Computed properties of YScAl2N4 (Cm)

The starting structure is that of ScN (Fm-3m), with 1/2 of the Sc replaced by Al and 1/4 of the Sc replaced by Y in one ordered arrangement.

How was it computed?
The geometry is from r2SCAN (VASP, 520 eV cutoff) under symmetry constraints. Single-point runs followed with PBEsol (Quantum ESPRESSO). Values from PBE (VASP) and the machine-learned potential SevenNet-0 follow a separate relaxation.

Computing times, on virtual CPUs of a shared server
Method | k-points | One run
r2SCAN (VASP) | 9×9×5 | not given
r2SCAN (GPAW) | 9×9×5 | not given
PBE (VASP) | 9×9×5 | not given
PBEsol (Quantum ESPRESSO) | 9×9×5 | 3.3 min on 4 CPUs
rSCAN (Quantum ESPRESSO) | 9×9×5 | 8.3 min on 12 CPUs
SevenNet-0 | n/a | under 1 s on 1 CPU
One run is the wall time to compute the 8-atom cell from scratch, at fixed geometry with those k-points, plus any analysis of its bands, orbitals and charges, which differs between methods.

A machine-learned potential finds that this structure, once disturbed, distorts and gains at least 86 meV per atom.

Where are the atoms?
Monoclinic, Cm (No. 8), with a = 10.281 Å, b = 3.075 Å, c = 5.612 Å, β = 97.6°
N 2a (0.1316, 0, 0.377), 2a (0.6174, 0, 0.825), 2a (0.3563, 0, 0.144), 2a (0.8808, 0, 0.595)
Al 2a (0.5022, 0, 0.517), 2a (0.7642, 0, 0.287)
Sc 2a (0.2464, 0, 0.737)
Y 2a (0.0011, 0, 0.017)

Y has 6 N at 2.28 to 2.52 Å; Sc has 6 N at 2.13 to 2.41 Å.

What does the calculation predict?
Property | r2SCAN | PBE | SevenNet-0 | PBEsol
Band gap (eV) | 1.46 | 1.07 | n/a | 0.95
Formation energy (eV/atom) | −1.573 | −1.314 | −1.376 | n/a
Volume per atom (Å³) | 10.99 | 11.16 | 11.17 | n/a
Harmonic-mean electron mass (m_e) | 0.400 | 0.378 | n/a | n/a
Harmonic-mean hole mass (m_e) | 0.56 | 0.52 | n/a | n/a

In r2SCAN the gap is indirect; the valence edge is mainly N p; the conduction edge is mainly Y d and Sc d.

What is known of its stability?
At 0 K, SevenNet-0 finds it unstable, with imaginary vibration at the zone centre (down to 128i cm⁻¹).